Monoclinic Ta2AgPd3 from first principles

This crystal was built from TaPt2 (Cmcm) by replacing Pt by Pd, then replacing 25% of the Pd by Ag in an ordered pattern.

We optimised the atoms and lattice with plane-wave PBEsol, keeping the symmetry. For comparison we relaxed it with the machine-learned potential SevenNet-0 and r2SCAN.

Computing times, on virtual CPUs of a shared AMD EPYC server
Method | k-points | One run
PBEsol | 9×9×8 | 2 min on 1 CPU
r2SCAN | 9×9×8 | 1.9 min on 1 CPU
SevenNet-0 | n/a | under 1 s on 1 CPU
One run is the wall time to compute the 6-atom cell from scratch, at fixed geometry with those k-points, plus any analysis of its bands, orbitals and charges, which differs between methods.

The density of states is a broadened average over interpolated bands, and can be 20% or more from the value at the Fermi level itself.

Formation energy (eV/atom): PBEsol gives −0.271, SevenNet-0 gives −0.236, r2SCAN gives −0.227
Volume per atom (Å³): PBEsol gives 15.64, SevenNet-0 gives 16.41, r2SCAN gives 15.93
Bulk modulus (GPa): PBEsol gives 214, SevenNet-0 gives 177, r2SCAN gives 205
Density of states within 0.4 eV of E_F (states/eV per atom): PBEsol gives 0.65, r2SCAN gives 0.63
Shear modulus (GPa): PBEsol gives 76, SevenNet-0 gives 38, r2SCAN gives 69
Debye temperature from elasticity (K): PBEsol gives 312, SevenNet-0 gives 223, r2SCAN gives 299

It has no band gap in PBEsol, and the states at the Fermi level are mainly Ta d. The force field EAM has no result, as its cell changes shape by over a third as it relaxes.

At 0 K, PBEsol finds no imaginary vibration at the zone centre.

The crystal is monoclinic, Pm (No. 6), with a = 4.816 Å, b = 4.602 Å, c = 4.862 Å, β = 119.4°. Its sites are Ta 1a (0.989, 0, 0.299), 1b (0.020, 1/2, 0.708); Ag 1a (0.653, 0, 0.643); Pd 1b (0.339, 1/2, 0.353), 1b (0.676, 1/2, 0.019), 1a (0.324, 0, 0.980).